Relaxed structures: Na6PbO5

The amount of Cd in Na6PbO5 was varied, by putting it in place of one Na atom (4-fold site) in cells of 36 and 12 atoms. In each cell the atoms and the lattice relaxed.

Na6PbO5 (I4mm), relaxed in PBE (VASP):
{"group": "I4mm", "cell": {"a": 7.824, "c": 5.635}, "sites": [["Na", "4b", 0, 0.5, 0.304], ["Na", "8c", 0.1982, 0.1982, 0.4043], ["O", "2a", 0, 0, 0.5819], ["O", "8d", 0, 0.2728, 0.0653], ["Pb", "2a", 0, 0, 0.9619]]}

Na6PbO5 (I4mm), relaxed in RPBE (SIESTA):
{"group": "I4mm", "cell": {"a": 7.958, "c": 5.757}, "sites": [["Na", "4b", 0, 0.5, 0.3042], ["Na", "8c", 0.1986, 0.1986, 0.4034], ["O", "2a", 0, 0, 0.5814], ["O", "8d", 0, 0.2738, 0.0665], ["Pb", "2a", 0, 0, 0.9603]]}

Cd substituting for Na (4-fold site) in Na6PbO5 (I4mm), 5.56% Cd, relaxed in PBE (VASP):
36
Lattice="-7.855 0 0 0 -7.9041 0 3.9275 -3.9521 8.504" pbc="T T T"
Pb 0 -7.904 0.24
Na -5.494 -5.464 0.531
Na -2.361 -5.464 0.531
Na -5.494 -2.44 0.531
Na -2.361 -2.44 0.531
Cd -3.927 -7.904 1.094
Na 0 -3.952 1.106
O 0 -7.904 2.381
O -6.063 -3.952 2.428
O -1.792 -3.952 2.428
O -3.927 -6.188 2.478
O -3.927 -1.716 2.478
Pb -3.927 -3.952 3.086
Na -1.552 -9.455 3.38
Na 1.552 -9.455 3.38
Na -1.552 -6.353 3.38
Na 1.552 -6.353 3.38
Na 0 -3.952 3.91
Na -3.927 -7.904 4.022
O 0 -10.051 5.258
O -2.146 -7.904 5.337
O 2.146 -7.904 5.337
O 0 -5.757 5.258
O -3.927 -3.952 5.257
Pb 0 -7.904 5.882
Na -2.367 -10.276 6.215
Na 2.367 -10.276 6.215
Na -2.367 -5.532 6.215
Na 2.367 -5.532 6.215
Na 0 -3.952 6.681
Na -3.927 -7.904 6.806
O 0 -7.904 8.032
O -3.927 -9.713 8.138
O -3.927 -6.096 8.138
O -1.717 -3.952 8.141
O 1.717 -3.952 8.141

Cd substituting for Na (4-fold site) in Na6PbO5 (I4mm), 5.56% Cd, relaxed in RPBE (SIESTA):
36
Lattice="-7.9851 0 0 0 -8.0377 0 3.9926 -4.0189 8.6739" pbc="T T T"
Pb 0 -8.038 0.251
Na -5.584 -5.566 0.562
Na -2.401 -5.566 0.562
Na -5.584 -2.472 0.562
Na -2.401 -2.472 0.562
Cd -3.993 -8.038 1.108
Na 0 -4.019 1.114
O 0 -8.038 2.433
O -3.993 -6.313 2.503
O -6.184 -4.019 2.467
O -1.802 -4.019 2.467
O -3.993 -1.725 2.503
Pb -3.993 -4.019 3.159
Na -1.584 -9.618 3.45
Na 1.584 -9.618 3.45
Na -1.584 -6.458 3.45
Na 1.584 -6.458 3.45
Na 0 -4.019 3.982
Na -3.993 -8.038 4.082
O 0 -10.23 5.362
O -2.189 -8.038 5.427
O 2.189 -8.038 5.427
O 0 -5.846 5.362
O -3.993 -4.019 5.387
Pb 0 -8.038 6.007
Na -2.401 -10.446 6.348
Na 2.401 -10.446 6.348
Na -2.401 -5.63 6.348
Na 2.401 -5.63 6.348
Na 0 -4.019 6.818
Na -3.993 -8.038 6.93
O 0 -8.038 8.196
O -3.993 -9.871 8.287
O -3.993 -6.205 8.287
O -1.731 -4.019 8.306
O 1.731 -4.019 8.306

Cd substituting for Na (4-fold site) in Na6PbO5 (I4mm), 16.7% Cd, spin-polarized, relaxed in PBE (VASP):
12
Lattice="0 0 5.7365 3.9624 -4.0359 2.8683 3.9624 4.0359 2.8683" pbc="T T T"
Pb 0 0 0.271
O 0 0 2.467
Na 1.573 -1.541 3.433
Na 1.573 1.541 3.433
Na 3.962 0 3.944
O 2.247 0 5.365
O 5.678 0 5.365
Cd 3.962 0 6.816
O 3.962 -1.747 8.183
O 3.962 1.747 8.183
Na 6.352 -1.541 9.169
Na 6.352 1.541 9.169

Cd substituting for Na (4-fold site) in Na6PbO5 (I4mm), 16.7% Cd, spin-polarized, relaxed in RPBE (SIESTA):
12
Lattice="0 0 5.8343 4.024 -4.0982 2.9171 4.024 4.0982 2.9171" pbc="T T T"
Pb 0 0 0.284
O 0 0 2.532
Na 1.602 -1.57 3.497
Na 1.602 1.57 3.497
Na 4.024 0 4.003
O 2.301 0 5.455
O 5.747 0 5.455
Cd 4.024 0 6.923
O 4.024 -1.755 8.304
O 4.024 1.755 8.304
Na 6.445 -1.57 9.332
Na 6.445 1.57 9.332
